Li2SnGeSe2S2 (Cm)

Li2SnGeSe2S2 was derived from Li2SnGeS4 (Cm) by replacing 50% of the S by Se in an ordered pattern.

Structure relaxed by HSE06 in our DFT code. Also run on that structure: mBJ (VASP). Relaxed separately: r2SCAN (our DFT code) and the machine-learned potential SevenNet-l3i5.

Computing times, on virtual CPUs of a shared AMD EPYC server
Method | k-points | One run
HSE06 (our DFT code) | 3×3×3 | 58 s on 1 CPU
r2SCAN (our DFT code) | 5×5×5 | 70 s on 1 CPU
mBJ (VASP) | 5×5×5 | not given
DSH (VASP) | 3×3×3 | not given
SevenNet-l3i5 | n/a | under 1 s on 1 CPU
One run is the wall time to compute the 8-atom cell from scratch, at fixed geometry with those k-points, plus any analysis of its bands, orbitals and charges, which differs between methods. One run of DSH (VASP) leaves out the run for its permittivity. Semilocal runs correct the energies, forces and stresses of HSE06 (our DFT code) for a coarse k-mesh, and a single run's time leaves them out.

The formation energy's elemental references include the S8 molecule. The HSE06 k-mesh is coarse, which can put its gap about 0.05 eV off.

The crystal is monoclinic (Cm). Its primitive cell in POSCAR format:
Li2SnGeSe2S2
1.0
4.1881 -4.767 0.0612
4.1881 4.767 0.0612
-3.8801 0 4.5792
Li S Se Ge Sn
2 2 2 1 1
Direct
0.7688 0.2657 0.9985
0.2657 0.7688 0.9985
0.1447 0.1447 0.064
0.4576 0.4576 0.829
0.8529 0.4503 0.5142
0.4503 0.8529 0.5142
0.4739 0.4739 0.4712
0.0517 0.0517 0.5472

Li has 2 S at 2.52 to 2.53 and 2 Se at 2.58 to 2.59 Å; Sn has 2 S at 2.67 to 2.68 and 2 Se at 3.01 Å; Ge has 2 S at 2.24 and 2 Se at 2.34 Å.

Property | Method and value
Band gap (eV) | HSE06 gives 2.41, r2SCAN gives 2.01, mBJ gives 2.21
Formation energy (eV/atom) | HSE06 gives −0.802, r2SCAN gives −0.840, SevenNet-l3i5 gives −0.732
Volume per atom (Å³) | HSE06 gives 23.14, r2SCAN gives 23.21, SevenNet-l3i5 gives 24.01
Bulk modulus (GPa) | SevenNet-l3i5 gives 20
Harmonic-mean electron mass (m_e) | r2SCAN gives 0.531
Harmonic-mean hole mass (m_e) | r2SCAN gives 0.51
Shear modulus (GPa) | SevenNet-l3i5 gives 11
Debye temperature from elasticity (K) | SevenNet-l3i5 gives 198

In HSE06 the gap is indirect.

At 0 K, HSE06 finds no imaginary vibration at the zone centre.